Crystal record: BAl3N2As2 (Cmm2)

This crystal was built from GaAl3P2As2 (Cmm2; itself made from AlP by substitution) by replacing Ga by B, then replacing P by N.

We optimised the atoms and lattice with plane-wave r2SCAN in VASP, keeping the symmetry. For comparison we relaxed it with PBEsol (VASP) and the machine-learned potential PET-OMat-S.

Computing times, on virtual CPUs of a shared Intel Xeon server
Method | k-points | One run
r2SCAN (VASP) | 7×7×7 | not given
r2SCAN (GPAW) | 7×7×7 | 3 min on 8 CPUs
PBEsol (VASP) | 7×7×7 | not given
TASK (VASP) | 7×7×7 | not given
HSE06 (VASP) | 4×4×4 | not given
HSE12s (VASP) | 4×4×4 | not given
PET-OMat-S | n/a | under 1 s on 1 CPU
One run is the wall time to compute the 8-atom cell from scratch, at fixed geometry with those k-points, plus any analysis of its bands, orbitals and charges, which differs between methods.

A machine-learned potential finds that this structure, once disturbed, distorts and gains at least 44 meV per atom. The density of states is a broadened average over interpolated bands, and can be 20% or more from the value at the Fermi level itself.

data_BAl3N2As2
_symmetry_space_group_name_H-M 'Cmm2'
_symmetry_Int_Tables_number 35
_cell_length_a 6.122
_cell_length_b 7.154
_cell_length_c 5.018
_cell_angle_alpha 90
_cell_angle_beta 90
_cell_angle_gamma 90
loop_
_atom_site_label
_atom_site_fract_x
_atom_site_fract_y
_atom_site_fract_z
Al1 0.25 0.25 0.903
Al2 0 0 0.5607
N1 0.2802 0 0.7382
B1 0 0.5 0.5793
As1 0 0.268 0.2889

Method | Formation energy (eV/atom) | Volume per atom (Å³) | Density of states at E_F (states/eV per atom)
r2SCAN | −0.465 | 13.74 | 0.21
PBEsol | −0.415 | 13.74 | 0.24
PET-OMat-S | −0.355 | 14.07 | n/a

It has no band gap in r2SCAN.

At 0 K, PET-OMat-S finds it unstable, with imaginary vibration at the zone centre (down to 138i cm⁻¹).